Relaxed structures: HfZrN2

In HfZrN2, every Hf atom was replaced by Nb or Mo. Each began in the structure of HfZrN2, and the atoms and the lattice relaxed within its symmetry.

HfZrN2 (P4/nmm), relaxed in r2SCAN:
{"group": "P4/nmm", "origin": 2, "cell": {"a": 3.223, "c": 9.109}, "sites": [["Hf", "2c", 0.25, 0.25, 0.3733], ["N", "2c", 0.25, 0.25, 0.129], ["N", "2c", 0.25, 0.25, 0.6217], ["Zr", "2c", 0.25, 0.25, 0.8771]]}

NbZrN2 (P4/nmm), unstable to distortion according to a learned potential, relaxed in PBEsol:
{"group": "P4/nmm", "origin": 2, "cell": {"a": 3.158, "c": 8.943}, "sites": [["N", "2c", 0.25, 0.25, 0.1276], ["N", "2c", 0.25, 0.25, 0.6229], ["Nb", "2c", 0.25, 0.25, 0.3812], ["Zr", "2c", 0.25, 0.25, 0.8698]]}

MoZrN2 (P4/nmm), unstable to distortion according to a learned potential, relaxed in PBEsol:
{"group": "P4/nmm", "origin": 2, "cell": {"a": 3.103, "c": 8.963}, "sites": [["Mo", "2c", 0.25, 0.25, 0.3673], ["N", "2c", 0.25, 0.25, 0.1176], ["N", "2c", 0.25, 0.25, 0.6062], ["Zr", "2c", 0.25, 0.25, 0.8605]]}

NbZrN2 (P4/nmm), held on the lattice of HfZrN2, relaxed in r2SCAN:
{"group": "P4/nmm", "origin": 2, "cell": {"a": 3.223, "c": 9.109}, "sites": [["N", "2c", 0.25, 0.25, 0.1275], ["N", "2c", 0.25, 0.25, 0.6252], ["Nb", "2c", 0.25, 0.25, 0.386], ["Zr", "2c", 0.25, 0.25, 0.868]]}

NbZrN2 (P4/nmm), held on the lattice of HfZrN2, relaxed in PBEsol:
{"group": "P4/nmm", "origin": 2, "cell": {"a": 3.203, "c": 9.049}, "sites": [["N", "2c", 0.25, 0.25, 0.1276], ["N", "2c", 0.25, 0.25, 0.6233], ["Nb", "2c", 0.25, 0.25, 0.3831], ["Zr", "2c", 0.25, 0.25, 0.8687]]}
